Relaxed structures: In3NPAs

A uniaxial stress strained In3NPAs along [001]. Positive strain is tensile. Indices refer to the conventional cell of the ordered crystal (Cm). The atoms and the rest of the lattice relaxed, so that the only stress is the imposed one.

In3NPAs (Cm), relaxed in PBE (VASP):
{"group": "Cm", "cell": {"a": 13.476, "b": 4.04, "c": 5.681, "beta": 114.9}, "sites": [["As", "2a", 0.1645, 0.5, 0.6695], ["In", "2a", 0.1483, 0, 0.3603], ["In", "2a", 0.3559, 0.5, 0.0874], ["In", "2a", 0.4959, 0, 0.7965], ["N", "2a", 0.4988, 0.5, 0.9962], ["P", "2a", 0.3367, 0, 0.3402]]}

In3NPAs (Cm), relaxed in TPSS (VASP):
{"group": "Cm", "cell": {"a": 13.441, "b": 4.027, "c": 5.653, "beta": 114.85}, "sites": [["As", "2a", 0.1642, 0.5, 0.6697], ["In", "2a", 0.1483, 0, 0.3601], ["In", "2a", 0.3556, 0.5, 0.0861], ["In", "2a", 0.4961, 0, 0.7983], ["N", "2a", 0.4988, 0.5, 0.9949], ["P", "2a", 0.3369, 0, 0.3408]]}

In3NPAs (Cm), -0.8% uniaxial strain along [001], relaxed in PBE (VASP):
{"group": "Cm", "cell": {"a": 13.49, "b": 4.051, "c": 5.636, "beta": 114.66}, "sites": [["As", "2a", 0.1647, 0.5, 0.67], ["In", "2a", 0.1481, 0, 0.36], ["In", "2a", 0.356, 0.5, 0.0875], ["In", "2a", 0.4959, 0, 0.7966], ["N", "2a", 0.4988, 0.5, 0.9958], ["P", "2a", 0.3365, 0, 0.3402]]}

In3NPAs (Cm), +0.8% uniaxial strain along [001], relaxed in PBE (VASP):
{"group": "Cm", "cell": {"a": 13.462, "b": 4.029, "c": 5.727, "beta": 115.14}, "sites": [["As", "2a", 0.1644, 0.5, 0.6691], ["In", "2a", 0.1484, 0, 0.3606], ["In", "2a", 0.3557, 0.5, 0.0872], ["In", "2a", 0.4959, 0, 0.7964], ["N", "2a", 0.4987, 0.5, 0.9965], ["P", "2a", 0.3369, 0, 0.3402]]}

In3NPAs (Cm), +1.6% uniaxial strain along [001], relaxed in PBE (VASP):
{"group": "Cm", "cell": {"a": 13.45, "b": 4.018, "c": 5.772, "beta": 115.39}, "sites": [["As", "2a", 0.1642, 0.5, 0.6687], ["In", "2a", 0.1486, 0, 0.3608], ["In", "2a", 0.3556, 0.5, 0.0871], ["In", "2a", 0.4959, 0, 0.7964], ["N", "2a", 0.4987, 0.5, 0.9969], ["P", "2a", 0.3371, 0, 0.3402]]}

In3NPAs (Cm), +1.6% uniaxial strain along [001], relaxed in TPSS (VASP):
{"group": "Cm", "cell": {"a": 13.412, "b": 4.004, "c": 5.743, "beta": 115.34}, "sites": [["As", "2a", 0.1639, 0.5, 0.6688], ["In", "2a", 0.1486, 0, 0.3607], ["In", "2a", 0.3554, 0.5, 0.0859], ["In", "2a", 0.4961, 0, 0.798], ["N", "2a", 0.4988, 0.5, 0.9957], ["P", "2a", 0.3373, 0, 0.3408]]}

In3NPAs (Cm), +1.6% uniaxial strain along [001], other dimensions held, relaxed in PBE (VASP):
{"group": "Cm", "cell": {"a": 13.514, "b": 4.04, "c": 5.772, "beta": 115.25}, "sites": [["As", "2a", 0.1643, 0.5, 0.6687], ["In", "2a", 0.1484, 0, 0.3607], ["In", "2a", 0.3557, 0.5, 0.0873], ["In", "2a", 0.4959, 0, 0.7961], ["N", "2a", 0.4987, 0.5, 0.9973], ["P", "2a", 0.3369, 0, 0.3399]]}
